Computed properties of Pb2CdBeS4 (P3m1)

This crystal was derived from Pb2CdZnSe4 (P3m1; itself made from CdSe by substitution) by replacing Zn by Be, then replacing Se by S.

Method
The geometry is from HSE06 (our DFT code, 420 eV cutoff) under symmetry constraints. Values from r2SCAN (our DFT code) and the machine-learned potential PET-OMat-S follow a separate relaxation.

Computing times, on virtual CPUs of a shared Intel Xeon server
Method | k-points | One run
HSE06 (our DFT code) | 8×8×2 | 2.5 min on 4 CPUs
HSE06 (VASP) | 4×4×1 | not given
r2SCAN (our DFT code) | 8×8×2 | 85 s on 1 CPU
MVS (VASP) | 8×8×2 | not given
r2SCAN+rVV10 (VASP) | 8×8×2 | not given
r2SCANh (VASP) | 4×4×1 | not given
PET-OMat-S | n/a | under 1 s on 1 CPU
One run is the wall time to compute the 8-atom cell from scratch, at fixed geometry with those k-points, plus any analysis of its bands, orbitals and charges, which differs between methods. Semilocal runs correct the energies, forces and stresses of HSE06 (VASP) for a coarse k-mesh, and a single run's time leaves them out.

A machine-learned potential finds that this structure, once disturbed, distorts and gains at least 122 meV per atom. Spin-orbit coupling is left out of the properties listed below, though the crystal holds Pb. The formation energy's elemental references include the S8 molecule.

Properties
Property | Method and value
Band gap (eV) | HSE06 gives 1.26, r2SCAN gives 0.85
Formation energy (eV/atom) | HSE06 gives −0.523, r2SCAN gives −0.604, PET-OMat-S gives −0.466
Volume per atom (Å³) | HSE06 gives 26.33, r2SCAN gives 26.17, PET-OMat-S gives 26.76
Harmonic-mean electron mass (m_e) | HSE06 gives 0.897, r2SCAN gives 1.009
Harmonic-mean hole mass (m_e) | HSE06 gives 1.23, r2SCAN gives 1.26

In HSE06 the gap is indirect.

Stability
At 0 K, PBEsol in our DFT code finds it unstable, with imaginary vibration at the zone centre (down to 31i cm⁻¹).

Structure
The crystal is trigonal (P3m1). Its primitive cell in extended XYZ format, in Å:
8
Lattice="3.9661 0 0 -1.983 3.4347 0 0 0 15.4633" pbc="T T T"
Be 0 0 11.996
S 0 0 6.778
S 1.983 1.145 2.178
S 0 0 14.136
S 1.983 1.145 11.472
Cd 1.983 1.145 15.002
Pb 0 0 3.649
Pb 1.983 1.145 8.267